Relaxed structures: Hf4Ru7Ge6

One point defect at a time was put into Hf4Ru7Ge6: Ru vacancy (12-fold site); Ru-on-Hf antisite. The perfect cell has 34 atoms. Its lattice was held, and the atoms relaxed.

A neutral Ru vacancy (12-fold site) in Hf4Ru7Ge6 (Im-3m), 34-atom cell, relaxed in r2SCAN:
{"group": "P-4m2", "cell": {"a": 8.104, "c": 8.104}, "sites": [["Ge", "2g", 0, 0.5, 0.5605], ["Ge", "2g", 0, 0.5, 0.9417], ["Ge", "4j", 0, 0.1927, 0.2499], ["Ge", "4k", 0.3194, 0.5, 0.2438], ["Hf", "4h", 0.2501, 0.2501, 0], ["Hf", "4i", 0.2519, 0.2519, 0.5], ["Ru", "1a", 0, 0, 0], ["Ru", "1c", 0.5, 0.5, 0.5], ["Ru", "1d", 0, 0, 0.5], ["Ru", "2g", 0, 0.5, 0.2511], ["Ru", "4j", 0, 0.2485, 0.7503], ["Ru", "4k", 0.2483, 0.5, 0.7505]]}

A neutral Ru vacancy (12-fold site) in Hf4Ru7Ge6 (Im-3m), 34-atom cell, relaxed in PBEsol:
{"group": "P-4m2", "cell": {"a": 8.063, "c": 8.063}, "sites": [["Ge", "2g", 0, 0.5, 0.5588], ["Ge", "2g", 0, 0.5, 0.9419], ["Ge", "4j", 0, 0.1933, 0.2497], ["Ge", "4k", 0.3187, 0.5, 0.2424], ["Hf", "4h", 0.2501, 0.2501, 0], ["Hf", "4i", 0.2519, 0.2519, 0.5], ["Ru", "1a", 0, 0, 0], ["Ru", "1c", 0.5, 0.5, 0.5], ["Ru", "1d", 0, 0, 0.5], ["Ru", "2g", 0, 0.5, 0.2503], ["Ru", "4j", 0, 0.2487, 0.7501], ["Ru", "4k", 0.248, 0.5, 0.7493]]}

A neutral Ru-on-Hf antisite in Hf4Ru7Ge6 (Im-3m), 34-atom cell, relaxed in r2SCAN:
{"group": "R-3m", "cell": {"a": 11.461, "c": 14.037}, "sites": [["Ge", "18h", 0.0997, 0.1995, 0.1434], ["Ge", "18h", 0.1037, 0.2075, 0.6472], ["Hf", "3b", 0, 0, 0.5], ["Hf", "9d", 0, 0.5, 0.5], ["Hf", "9e", 0, 0.5, 0], ["Ru", "3a", 0, 0, 0], ["Ru", "6c", 0, 0, 0.2514], ["Ru", "18f", 0, 0.2469, 0], ["Ru", "18g", 0, 0.2494, 0.5]]}

A neutral Ru-on-Hf antisite in Hf4Ru7Ge6 (Im-3m), 34-atom cell, relaxed in PBEsol:
{"group": "R-3m", "cell": {"a": 11.402, "c": 13.965}, "sites": [["Ge", "18h", 0.0985, 0.197, 0.1441], ["Ge", "18h", 0.104, 0.2079, 0.6468], ["Hf", "3b", 0, 0, 0.5], ["Hf", "9d", 0, 0.5, 0.5], ["Hf", "9e", 0, 0.5, 0], ["Ru", "3a", 0, 0, 0], ["Ru", "6c", 0, 0, 0.2547], ["Ru", "18f", 0, 0.2458, 0], ["Ru", "18g", 0, 0.2502, 0.5]]}
